Relaxed structures: Ti4MoWC4

Biaxial strain was applied to Ti4MoWC4 in the (001) plane. Positive strain is tensile. Indices refer to the conventional cell of the ordered crystal (Pm). On the hexagonal axes of the simpler crystal in which Mo and W aren't told apart, (001) is of the type {0001}. The atoms and the rest of the lattice relaxed, so that the only stress is the imposed one.

Ti4MoWC4 (Pm), -1.5% biaxial strain in the (001) plane, relaxed in r2SCAN:
{"group": "Pm", "cell": {"a": 5.182, "b": 2.992, "c": 7.531, "beta": 103.27}, "sites": [["C", "1a", 0.3929, 0, 0.1749], ["C", "1a", 0.6072, 0, 0.822], ["C", "1b", 0.1074, 0.5, 0.8223], ["C", "1b", 0.8904, 0.5, 0.1748], ["Mo", "1b", 0.28, 0.5, 0.3382], ["Ti", "1a", 0.0007, 0, 0.0015], ["Ti", "1a", 0.2208, 0, 0.6644], ["Ti", "1b", 0.4999, 0.5, 0.0002], ["Ti", "1b", 0.7217, 0.5, 0.6638], ["W", "1a", 0.7791, 0, 0.3379]]}

Ti4MoWC4 (Pm), -1.5% biaxial strain in the (001) plane, relaxed in PBEsol:
{"group": "Pm", "cell": {"a": 5.148, "b": 2.974, "c": 7.482, "beta": 103.26}, "sites": [["C", "1a", 0.3924, 0, 0.1748], ["C", "1a", 0.6073, 0, 0.8222], ["C", "1b", 0.1075, 0.5, 0.8225], ["C", "1b", 0.8907, 0.5, 0.1746], ["Mo", "1b", 0.2798, 0.5, 0.3376], ["Ti", "1a", 0.0005, 0, 0.0012], ["Ti", "1a", 0.221, 0, 0.6646], ["Ti", "1b", 0.4999, 0.5, 0.0001], ["Ti", "1b", 0.7218, 0.5, 0.6642], ["W", "1a", 0.7791, 0, 0.3382]]}

Ti4MoWC4 (Pm), -1.5% biaxial strain in the (001) plane, relaxed in HSE06:
{"group": "Pm", "cell": {"a": 5.15, "b": 2.972, "c": 7.502, "beta": 103.24}, "sites": [["C", "1a", 0.392, 0, 0.174], ["C", "1a", 0.6072, 0, 0.8221], ["C", "1b", 0.1075, 0.5, 0.8222], ["C", "1b", 0.8906, 0.5, 0.1736], ["Mo", "1b", 0.2797, 0.5, 0.3377], ["Ti", "1a", 0.001, 0, 0.0023], ["Ti", "1a", 0.221, 0, 0.6646], ["Ti", "1b", 0.5002, 0.5, 0.0012], ["Ti", "1b", 0.7218, 0.5, 0.6643], ["W", "1a", 0.7791, 0, 0.338]]}

Ti4MoWC4 (Pm), -0.75% biaxial strain in the (001) plane, relaxed in r2SCAN:
{"group": "Pm", "cell": {"a": 5.221, "b": 3.015, "c": 7.503, "beta": 103.42}, "sites": [["C", "1a", 0.3931, 0, 0.1753], ["C", "1a", 0.6072, 0, 0.8219], ["C", "1b", 0.1074, 0.5, 0.8222], ["C", "1b", 0.8905, 0.5, 0.1753], ["Mo", "1b", 0.2798, 0.5, 0.3374], ["Ti", "1a", 0.0007, 0, 0.0016], ["Ti", "1a", 0.2209, 0, 0.6648], ["Ti", "1b", 0.4999, 0.5, 0.0003], ["Ti", "1b", 0.7218, 0.5, 0.6642], ["W", "1a", 0.7788, 0, 0.3371]]}

Ti4MoWC4 (Pm), -0.75% biaxial strain in the (001) plane, relaxed in PBEsol:
{"group": "Pm", "cell": {"a": 5.187, "b": 2.996, "c": 7.451, "beta": 103.42}, "sites": [["C", "1a", 0.3926, 0, 0.1752], ["C", "1a", 0.6073, 0, 0.8221], ["C", "1b", 0.1075, 0.5, 0.8224], ["C", "1b", 0.8907, 0.5, 0.175], ["Mo", "1b", 0.2796, 0.5, 0.3367], ["Ti", "1a", 0.0006, 0, 0.0013], ["Ti", "1a", 0.2211, 0, 0.665], ["Ti", "1b", 0.4999, 0.5, 0.0002], ["Ti", "1b", 0.722, 0.5, 0.6647], ["W", "1a", 0.7788, 0, 0.3373]]}

Ti4MoWC4 (Pm), -0.75% biaxial strain in the (001) plane, relaxed in HSE06:
{"group": "Pm", "cell": {"a": 5.189, "b": 2.995, "c": 7.477, "beta": 103.39}, "sites": [["C", "1a", 0.3922, 0, 0.1742], ["C", "1a", 0.6071, 0, 0.8219], ["C", "1b", 0.1075, 0.5, 0.8221], ["C", "1b", 0.8906, 0.5, 0.1739], ["Mo", "1b", 0.2795, 0.5, 0.337], ["Ti", "1a", 0.0011, 0, 0.0025], ["Ti", "1a", 0.2211, 0, 0.665], ["Ti", "1b", 0.5002, 0.5, 0.0012], ["Ti", "1b", 0.7219, 0.5, 0.6647], ["W", "1a", 0.7789, 0, 0.3373]]}

Ti4MoWC4 (Pm), +0.75% biaxial strain in the (001) plane, relaxed in r2SCAN:
{"group": "Pm", "cell": {"a": 5.3, "b": 3.061, "c": 7.447, "beta": 103.74}, "sites": [["C", "1a", 0.3937, 0, 0.1762], ["C", "1a", 0.6071, 0, 0.8217], ["C", "1b", 0.1074, 0.5, 0.8222], ["C", "1b", 0.8906, 0.5, 0.1763], ["Mo", "1b", 0.2792, 0.5, 0.3354], ["Ti", "1a", 0.0008, 0, 0.0018], ["Ti", "1a", 0.2211, 0, 0.6657], ["Ti", "1b", 0.4998, 0.5, 0.0003], ["Ti", "1b", 0.7221, 0.5, 0.6652], ["W", "1a", 0.7781, 0, 0.3352]]}

Ti4MoWC4 (Pm), +0.75% biaxial strain in the (001) plane, relaxed in PBEsol:
{"group": "Pm", "cell": {"a": 5.266, "b": 3.042, "c": 7.389, "beta": 103.74}, "sites": [["C", "1a", 0.393, 0, 0.176], ["C", "1a", 0.6072, 0, 0.8219], ["C", "1b", 0.1076, 0.5, 0.8224], ["C", "1b", 0.8909, 0.5, 0.1759], ["Mo", "1b", 0.2789, 0.5, 0.3347], ["Ti", "1a", 0.0007, 0, 0.0016], ["Ti", "1a", 0.2214, 0, 0.6661], ["Ti", "1b", 0.4999, 0.5, 0.0003], ["Ti", "1b", 0.7224, 0.5, 0.6658], ["W", "1a", 0.7779, 0, 0.3353]]}

Ti4MoWC4 (Pm), +0.75% biaxial strain in the (001) plane, relaxed in HSE06:
{"group": "Pm", "cell": {"a": 5.267, "b": 3.04, "c": 7.424, "beta": 103.71}, "sites": [["C", "1a", 0.3928, 0, 0.175], ["C", "1a", 0.607, 0, 0.8218], ["C", "1b", 0.1074, 0.5, 0.8221], ["C", "1b", 0.8907, 0.5, 0.1747], ["Mo", "1b", 0.2792, 0.5, 0.3354], ["Ti", "1a", 0.0011, 0, 0.0027], ["Ti", "1a", 0.2212, 0, 0.6659], ["Ti", "1b", 0.5001, 0.5, 0.0013], ["Ti", "1b", 0.7221, 0.5, 0.6655], ["W", "1a", 0.7784, 0, 0.3358]]}

Ti4MoWC4 (Pm), +1.5% biaxial strain in the (001) plane, relaxed in r2SCAN:
{"group": "Pm", "cell": {"a": 5.34, "b": 3.083, "c": 7.417, "beta": 103.9}, "sites": [["C", "1a", 0.394, 0, 0.1769], ["C", "1a", 0.6071, 0, 0.8216], ["C", "1b", 0.1075, 0.5, 0.8222], ["C", "1b", 0.8906, 0.5, 0.177], ["Mo", "1b", 0.2788, 0.5, 0.3342], ["Ti", "1a", 0.0009, 0, 0.0018], ["Ti", "1a", 0.2213, 0, 0.6663], ["Ti", "1b", 0.4998, 0.5, 0.0002], ["Ti", "1b", 0.7224, 0.5, 0.6658], ["W", "1a", 0.7775, 0, 0.334]]}

Ti4MoWC4 (Pm), +1.5% biaxial strain in the (001) plane, relaxed in PBEsol:
{"group": "Pm", "cell": {"a": 5.305, "b": 3.064, "c": 7.357, "beta": 103.9}, "sites": [["C", "1a", 0.3933, 0, 0.1765], ["C", "1a", 0.6072, 0, 0.8218], ["C", "1b", 0.1077, 0.5, 0.8224], ["C", "1b", 0.8909, 0.5, 0.1765], ["Mo", "1b", 0.2784, 0.5, 0.3335], ["Ti", "1a", 0.0008, 0, 0.0017], ["Ti", "1a", 0.2217, 0, 0.6668], ["Ti", "1b", 0.4999, 0.5, 0.0002], ["Ti", "1b", 0.7228, 0.5, 0.6665], ["W", "1a", 0.7773, 0, 0.334]]}

Ti4MoWC4 (Pm), +1.5% biaxial strain in the (001) plane, relaxed in HSE06:
{"group": "Pm", "cell": {"a": 5.306, "b": 3.063, "c": 7.393, "beta": 103.87}, "sites": [["C", "1a", 0.3932, 0, 0.1756], ["C", "1a", 0.607, 0, 0.8217], ["C", "1b", 0.1075, 0.5, 0.8221], ["C", "1b", 0.8909, 0.5, 0.1753], ["Mo", "1b", 0.2789, 0.5, 0.3342], ["Ti", "1a", 0.0011, 0, 0.0027], ["Ti", "1a", 0.2212, 0, 0.6664], ["Ti", "1b", 0.5, 0.5, 0.0012], ["Ti", "1b", 0.7222, 0.5, 0.6661], ["W", "1a", 0.7781, 0, 0.3346]]}

Ti4MoWC4 (Pm), +1.5% biaxial strain in the (001) plane, other dimensions held, relaxed in r2SCAN:
{"group": "Pm", "cell": {"a": 5.34, "b": 3.083, "c": 7.482, "beta": 103.78}, "sites": [["C", "1a", 0.394, 0, 0.1766], ["C", "1a", 0.6071, 0, 0.8217], ["C", "1b", 0.1075, 0.5, 0.8223], ["C", "1b", 0.8905, 0.5, 0.1767], ["Mo", "1b", 0.2788, 0.5, 0.3339], ["Ti", "1a", 0.0008, 0, 0.0019], ["Ti", "1a", 0.2214, 0, 0.6668], ["Ti", "1b", 0.4999, 0.5, 0.0003], ["Ti", "1b", 0.7225, 0.5, 0.6662], ["W", "1a", 0.7775, 0, 0.3336]]}

Ti4MoWC4 (Pm), +1.5% biaxial strain in the (001) plane, other dimensions held, relaxed in PBEsol:
{"group": "Pm", "cell": {"a": 5.305, "b": 3.064, "c": 7.427, "beta": 103.77}, "sites": [["C", "1a", 0.3933, 0, 0.1763], ["C", "1a", 0.6073, 0, 0.822], ["C", "1b", 0.1077, 0.5, 0.8226], ["C", "1b", 0.8908, 0.5, 0.1763], ["Mo", "1b", 0.2784, 0.5, 0.333], ["Ti", "1a", 0.0007, 0, 0.0017], ["Ti", "1a", 0.2217, 0, 0.6674], ["Ti", "1b", 0.4999, 0.5, 0.0003], ["Ti", "1b", 0.7229, 0.5, 0.6669], ["W", "1a", 0.7773, 0, 0.3336]]}

Ti4MoWC4 (Pm), +1.5% biaxial strain in the (001) plane, other dimensions held, relaxed in HSE06:
{"group": "Pm", "cell": {"a": 5.306, "b": 3.063, "c": 7.456, "beta": 103.75}, "sites": [["C", "1a", 0.3931, 0, 0.1753], ["C", "1a", 0.607, 0, 0.8217], ["C", "1b", 0.1074, 0.5, 0.8221], ["C", "1b", 0.8907, 0.5, 0.175], ["Mo", "1b", 0.2788, 0.5, 0.334], ["Ti", "1a", 0.0011, 0, 0.0028], ["Ti", "1a", 0.2214, 0, 0.6668], ["Ti", "1b", 0.5001, 0.5, 0.0014], ["Ti", "1b", 0.7224, 0.5, 0.6664], ["W", "1a", 0.7779, 0, 0.3343]]}
